Relaxed structures: TiSn2Se6

The amount of In in TiSn2Se6 was varied, by putting it in place of one Sn atom in cells of 36 and 18 atoms. In each cell the atoms and the lattice relaxed.

TiSn2Se6 (P-3m1), relaxed in PBE+U+D3(BJ) (our DFT code):
{"group": "P-3m1", "cell": {"a": 3.77, "c": 17.994}, "sites": [["Se", "2d", "1/3", "2/3", 0.2405], ["Se", "2d", "1/3", "2/3", 0.5799], ["Se", "2d", "1/3", "2/3", 0.919], ["Sn", "2c", 0, 0, 0.3303], ["Ti", "1a", 0, 0, 0]]}

In substituting for Sn in TiSn2Se6 (P-3m1), 12.5% In, spin-polarized, relaxed in r2SCAN+D3(BJ) (our DFT code):
{"group": "P3m1", "cell": {"a": 7.475, "c": 18.566}, "sites": [["In", "1a", 0, 0, 0.6714], ["Se", "1b", "1/3", "2/3", 0.0784], ["Se", "1b", "1/3", "2/3", 0.4146], ["Se", "1b", "1/3", "2/3", 0.7583], ["Se", "1c", "2/3", "1/3", 0.2422], ["Se", "1c", "2/3", "1/3", 0.5843], ["Se", "1c", "2/3", "1/3", 0.9241], ["Se", "3d", 0.1663, 0.3325, 0.9225], ["Se", "3d", 0.1665, 0.333, 0.2421], ["Se", "3d", 0.1691, 0.3382, 0.5842], ["Se", "3d", 0.3334, 0.1667, 0.4147], ["Se", "3d", 0.3341, 0.1671, 0.0776], ["Se", "3d", 0.3384, 0.1692, 0.7583], ["Sn", "1a", 0, 0, 0.3286], ["Sn", "3d", 0, 0.5, 0.6712], ["Sn", "3d", 0.0002, 0.5001, 0.3285], ["Ti", "1a", 0, 0, 0.0068], ["Ti", "3d", 0.0056, 0.5028, 0.998]]}

In substituting for Sn in TiSn2Se6 (P-3m1), 12.5% In, spin-polarized, relaxed in PBE+D3(BJ) (VASP):
{"group": "P3m1", "cell": {"a": 7.482, "c": 17.873}, "sites": [["In", "1a", 0, 0, 0.6723], ["Se", "1b", "1/3", "2/3", 0.0828], ["Se", "1b", "1/3", "2/3", 0.419], ["Se", "1b", "1/3", "2/3", 0.7633], ["Se", "1c", "2/3", "1/3", 0.237], ["Se", "1c", "2/3", "1/3", 0.5801], ["Se", "1c", "2/3", "1/3", 0.9221], ["Se", "3d", 0.1661, 0.3322, 0.2371], ["Se", "3d", 0.1667, 0.3334, 0.9187], ["Se", "3d", 0.1685, 0.3369, 0.5803], ["Se", "3d", 0.3337, 0.1669, 0.0801], ["Se", "3d", 0.3341, 0.1671, 0.4193], ["Se", "3d", 0.3382, 0.1691, 0.7632], ["Sn", "1a", 0, 0, 0.3288], ["Sn", "3d", 0.0001, 0.5, 0.6716], ["Sn", "3d", 0.0004, 0.5002, 0.328], ["Ti", "1a", 0, 0, 0.0071], ["Ti", "3d", 0.008, 0.504, 0.9975]]}

In substituting for Sn in TiSn2Se6 (P-3m1), 25% In, relaxed in r2SCAN+D3(BJ) (our DFT code):
18
Lattice="1.8669 -3.2336 0 1.8669 3.2336 0 0 0 36.7983" pbc="T T T"
Ti 0 0 0.015
Se 1.867 -1.078 1.449
Se 1.867 1.078 4.468
Sn 0 0 6.078
Se 1.867 -1.078 7.678
Se 1.867 1.078 10.738
In 0 0 12.396
Se 1.867 -1.078 14.059
Se 1.867 1.078 16.947
Ti 0 0 18.375
Se 1.867 -1.078 19.812
Se 1.867 1.078 22.796
Sn 0 0 24.4
Se 1.867 -1.078 26.002
Se 1.867 1.078 29.13
Sn 0 0 30.735
Se 1.867 -1.078 32.336
Se 1.867 1.078 35.371

In substituting for Sn in TiSn2Se6 (P-3m1), 25% In, relaxed in PBE+D3(BJ) (VASP):
18
Lattice="1.8657 -3.2315 0 1.8657 3.2315 0 0 0 35.5659" pbc="T T T"
Ti 0 0 0.028
Se 1.866 -1.077 1.474
Se 1.866 1.077 4.252
Sn 0 0 5.89
Se 1.866 -1.077 7.525
Se 1.866 1.077 10.265
In 0 0 11.949
Se 1.866 -1.077 13.621
Se 1.866 1.077 16.308
Ti 0 0 17.751
Se 1.866 -1.077 19.196
Se 1.866 1.077 21.948
Sn 0 0 23.579
Se 1.866 -1.077 25.209
Se 1.866 1.077 28.094
Sn 0 0 29.726
Se 1.866 -1.077 31.353
Se 1.866 1.077 34.143

In substituting for Sn in TiSn2Se6 (P-3m1), 25% In, relaxed in PBE+U+D3(BJ) (our DFT code):
18
Lattice="1.8866 -3.2676 0 1.8866 3.2676 0 0 0 35.4116" pbc="T T T"
Ti 0 0 0.095
Se 1.887 -1.089 1.551
Se 1.887 1.089 4.396
Sn 0 0 6.019
Se 1.887 -1.089 7.652
Se 1.887 1.089 10.096
In 0 0 11.764
Se 1.887 -1.089 13.388
Se 1.887 1.089 16.142
Ti 0 0 17.594
Se 1.887 -1.089 19.044
Se 1.887 1.089 21.871
Sn 0 0 23.485
Se 1.887 -1.089 25.1
Se 1.887 1.089 27.968
Sn 0 0 29.583
Se 1.887 -1.089 31.197
Se 1.887 1.089 34.052
